Zr2PtIrSi2 (Pmn21)

Zr2PtIrSi2 was derived from Zr2PtPdSi2 (Pmn21; itself made from HfPtSi by substitution) by replacing Pd by Ir.

How was it computed?
We optimised the atoms and lattice with plane-wave r2SCAN in VASP, keeping the symmetry. For comparison we relaxed it with the machine-learned potential PET-OMAD-S.

Computing times, on virtual CPUs of a shared Intel Xeon server
Method | k-points | One run
r2SCAN (VASP) | 9×5×5 | 4.3 min on 2 CPUs
M11-L (VASP) | 9×5×5 | 11 min on 6 CPUs
revTPSS (VASP) | 9×5×5 | 7.6 min on 2 CPUs
PET-OMAD-S | n/a | under 1 s on 1 CPU
One run is the wall time to compute the 12-atom cell from scratch, at fixed geometry with those k-points, plus any analysis of its bands, orbitals and charges, which differs between methods.

The thermal expansion is from quasi-harmonic theory to first order, for the perfect crystal. Against 74 measured crystals, r2SCAN's mean coefficient was typically 10% off, and one time in ten 30% or more. PBEsol's was no worse, at 9% and 21%. The phonons were computed in supercells, with k-meshes of their own and a smearing of 0.3 eV. The learned potential's expansion is only a rough guide: typically 10% off PBEsol's, and at times a third or more. A metal's electrons add a small part, which the learned potential leaves out. The heat capacity is that of harmonic phonons and any free electrons at the static lattice, with the work of expansion. Against 65 measured crystals, the heat capacity in r2SCAN or PBEsol was typically 1.5% off, and one time in ten 5% or more.

Where are the atoms?
data_Zr2PtIrSi2
_symmetry_space_group_name_H-M 'Pmn21'
_symmetry_Int_Tables_number 31
_cell_length_a 3.924
_cell_length_b 6.614
_cell_length_c 7.485
_cell_angle_alpha 90
_cell_angle_beta 90
_cell_angle_gamma 90
loop_
_atom_site_label
_atom_site_fract_x
_atom_site_fract_y
_atom_site_fract_z
Si1 0 0.522 0.3818
Si2 0 0.0224 0.1195
Zr1 0 0.2743 0.6788
Zr2 0 0.7669 0.8209
Ir1 0 0.3961 0.0646
Pt1 0 0.8996 0.4344

What does the calculation predict?
Formation energy (eV/atom): r2SCAN gives −1.223, PET-OMAD-S gives −1.203
Volume per atom (Å³): r2SCAN gives 16.19, PET-OMAD-S gives 15.90
Mean linear thermal expansion coefficient at 300 K (10⁻⁶/K): r2SCAN gives 7.64, PET-OMAD-S gives 8.23
Heat capacity at constant pressure at 300 K (J/(K·mol of atoms)): r2SCAN gives 23.2, PET-OMAD-S gives 22.9

It has no band gap in r2SCAN, and the states at the Fermi level are mainly Zr d and Ir d.

What is known of its stability?
At 0 K, r2SCAN finds no imaginary vibration at the zone centre.